Relaxed structures: Cu5In

In Cu5In, one In atom in 6 was replaced by Cd, Sn or Pb. All runs used one cell of 36 atoms, in which the atoms and the lattice relaxed.

Cu5In (P-62m), relaxed in HSE06:
{"group": "P-62m", "cell": {"a": 4.643, "c": 4.345}, "sites": [["Cu", "2c", "1/3", "2/3", 0], ["Cu", "3g", 0, 0.6448, 0.5], ["In", "1a", 0, 0, 0]]}

Cu5In (P-62m), relaxed in HISS:
{"group": "P-62m", "cell": {"a": 4.627, "c": 4.348}, "sites": [["Cu", "2c", "1/3", "2/3", 0], ["Cu", "3g", 0, 0.6474, 0.5], ["In", "1a", 0, 0, 0]]}

Cd substituting for In in Cu5In (P-62m), 1 in 6, relaxed in r2SCAN:
{"group": "P-6m2", "cell": {"a": 7.956, "c": 8.535}, "sites": [["Cd", "1a", 0, 0, 0], ["Cu", "6l", 0.0002, 0.3327, 0], ["Cu", "6m", 0.0001, 0.3334, 0.5], ["Cu", "6n", 0.2125, 0.425, 0.2493], ["Cu", "6n", 0.2411, 0.1205, 0.2494], ["Cu", "6n", 0.5461, 0.0922, 0.2495], ["In", "1b", 0, 0, 0.5], ["In", "1c", "1/3", "2/3", 0], ["In", "1d", "1/3", "2/3", 0.5], ["In", "1e", "2/3", "1/3", 0], ["In", "1f", "2/3", "1/3", 0.5]]}

Cd substituting for In in Cu5In (P-62m), 1 in 6, relaxed in PBEsol:
{"group": "P-6m2", "cell": {"a": 7.915, "c": 8.498}, "sites": [["Cd", "1a", 0, 0, 0], ["Cu", "6l", 0.0002, 0.3326, 0], ["Cu", "6m", 0, 0.3333, 0.5], ["Cu", "6n", 0.2129, 0.4258, 0.2494], ["Cu", "6n", 0.24, 0.12, 0.2493], ["Cu", "6n", 0.5465, 0.093, 0.2495], ["In", "1b", 0, 0, 0.5], ["In", "1c", "1/3", "2/3", 0], ["In", "1d", "1/3", "2/3", 0.5], ["In", "1e", "2/3", "1/3", 0], ["In", "1f", "2/3", "1/3", 0.5]]}

Cd substituting for In in Cu5In (P-62m), 1 in 6, relaxed in HSE06:
{"group": "P-6m2", "cell": {"a": 8.038, "c": 8.69}, "sites": [["Cd", "1a", 0, 0, 0], ["Cu", "6l", 0.0002, 0.333, 0], ["Cu", "6m", 0.0001, 0.3335, 0.5], ["Cu", "6n", 0.2143, 0.4287, 0.2492], ["Cu", "6n", 0.2375, 0.1188, 0.2494], ["Cu", "6n", 0.5479, 0.0959, 0.2494], ["In", "1b", 0, 0, 0.5], ["In", "1c", "1/3", "2/3", 0], ["In", "1d", "1/3", "2/3", 0.5], ["In", "1e", "2/3", "1/3", 0], ["In", "1f", "2/3", "1/3", 0.5]]}

Sn substituting for In in Cu5In (P-62m), 1 in 6, relaxed in r2SCAN:
{"group": "P-6m2", "cell": {"a": 7.98, "c": 8.511}, "sites": [["Cu", "6l", 0.0001, 0.3339, 0], ["Cu", "6m", 0.3331, 0.0002, 0.5], ["Cu", "6n", 0.2132, 0.4264, 0.2507], ["Cu", "6n", 0.2412, 0.1206, 0.2497], ["Cu", "6n", 0.5459, 0.0919, 0.2504], ["In", "1b", 0, 0, 0.5], ["In", "1c", "1/3", "2/3", 0], ["In", "1d", "1/3", "2/3", 0.5], ["In", "1e", "2/3", "1/3", 0], ["In", "1f", "2/3", "1/3", 0.5], ["Sn", "1a", 0, 0, 0]]}

Sn substituting for In in Cu5In (P-62m), 1 in 6, relaxed in PBEsol:
{"group": "P-6m2", "cell": {"a": 7.945, "c": 8.469}, "sites": [["Cu", "6l", 0.0001, 0.3338, 0], ["Cu", "6m", 0.3332, 0.0001, 0.5], ["Cu", "6n", 0.2133, 0.4267, 0.2505], ["Cu", "6n", 0.2408, 0.1204, 0.2498], ["Cu", "6n", 0.5462, 0.0924, 0.2504], ["In", "1b", 0, 0, 0.5], ["In", "1c", "1/3", "2/3", 0], ["In", "1d", "1/3", "2/3", 0.5], ["In", "1e", "2/3", "1/3", 0], ["In", "1f", "2/3", "1/3", 0.5], ["Sn", "1a", 0, 0, 0]]}

Sn substituting for In in Cu5In (P-62m), 1 in 6, relaxed in HSE06:
{"group": "P-6m2", "cell": {"a": 8.039, "c": 8.708}, "sites": [["Cu", "6l", 0, 0.3336, 0], ["Cu", "6m", 0.3328, 0.0003, 0.5], ["Cu", "6n", 0.2155, 0.4311, 0.2508], ["Cu", "6n", 0.2358, 0.1179, 0.2493], ["Cu", "6n", 0.5484, 0.0968, 0.2507], ["In", "1b", 0, 0, 0.5], ["In", "1c", "1/3", "2/3", 0], ["In", "1d", "1/3", "2/3", 0.5], ["In", "1e", "2/3", "1/3", 0], ["In", "1f", "2/3", "1/3", 0.5], ["Sn", "1a", 0, 0, 0]]}

Pb substituting for In in Cu5In (P-62m), 1 in 6, relaxed in r2SCAN:
{"group": "P-6m2", "cell": {"a": 8.024, "c": 8.501}, "sites": [["Cu", "6l", 0.3378, 0, 0], ["Cu", "6m", 0.0007, 0.334, 0.5], ["Cu", "6n", 0.2121, 0.4243, 0.2503], ["Cu", "6n", 0.2487, 0.1244, 0.2528], ["Cu", "6n", 0.545, 0.09, 0.2509], ["In", "1b", 0, 0, 0.5], ["In", "1c", "1/3", "2/3", 0], ["In", "1d", "1/3", "2/3", 0.5], ["In", "1e", "2/3", "1/3", 0], ["In", "1f", "2/3", "1/3", 0.5], ["Pb", "1a", 0, 0, 0]]}

Pb substituting for In in Cu5In (P-62m), 1 in 6, relaxed in PBEsol:
{"group": "P-6m2", "cell": {"a": 7.985, "c": 8.461}, "sites": [["Cu", "6l", 0.3376, 0.0001, 0], ["Cu", "6m", 0.0007, 0.3341, 0.5], ["Cu", "6n", 0.2125, 0.4249, 0.2502], ["Cu", "6n", 0.2475, 0.1238, 0.2527], ["Cu", "6n", 0.5454, 0.0909, 0.2509], ["In", "1b", 0, 0, 0.5], ["In", "1c", "1/3", "2/3", 0], ["In", "1d", "1/3", "2/3", 0.5], ["In", "1e", "2/3", "1/3", 0], ["In", "1f", "2/3", "1/3", 0.5], ["Pb", "1a", 0, 0, 0]]}

Pb substituting for In in Cu5In (P-62m), 1 in 6, relaxed in HSE06:
{"group": "P-6m2", "cell": {"a": 8.075, "c": 8.705}, "sites": [["Cu", "6l", 0.0001, 0.3376, 0], ["Cu", "6m", 0.3334, 0.0005, 0.5], ["Cu", "6n", 0.0957, 0.5479, 0.2512], ["Cu", "6n", 0.1209, 0.2419, 0.2525], ["Cu", "6n", 0.4299, 0.215, 0.2503], ["In", "1b", 0, 0, 0.5], ["In", "1c", "1/3", "2/3", 0], ["In", "1d", "1/3", "2/3", 0.5], ["In", "1e", "2/3", "1/3", 0], ["In", "1f", "2/3", "1/3", 0.5], ["Pb", "1a", 0, 0, 0]]}

Pb substituting for In in Cu5In (P-62m), 1 in 6, relaxed in HISS:
{"group": "P-6m2", "cell": {"a": 8.041, "c": 8.722}, "sites": [["Cu", "6l", 0.0002, 0.3373, 0], ["Cu", "6m", 0.3333, 0.0004, 0.5], ["Cu", "6n", 0.098, 0.549, 0.2513], ["Cu", "6n", 0.1196, 0.2393, 0.2526], ["Cu", "6n", 0.4322, 0.2161, 0.2505], ["In", "1b", 0, 0, 0.5], ["In", "1c", "1/3", "2/3", 0], ["In", "1d", "1/3", "2/3", 0.5], ["In", "1e", "2/3", "1/3", 0], ["In", "1f", "2/3", "1/3", 0.5], ["Pb", "1a", 0, 0, 0]]}
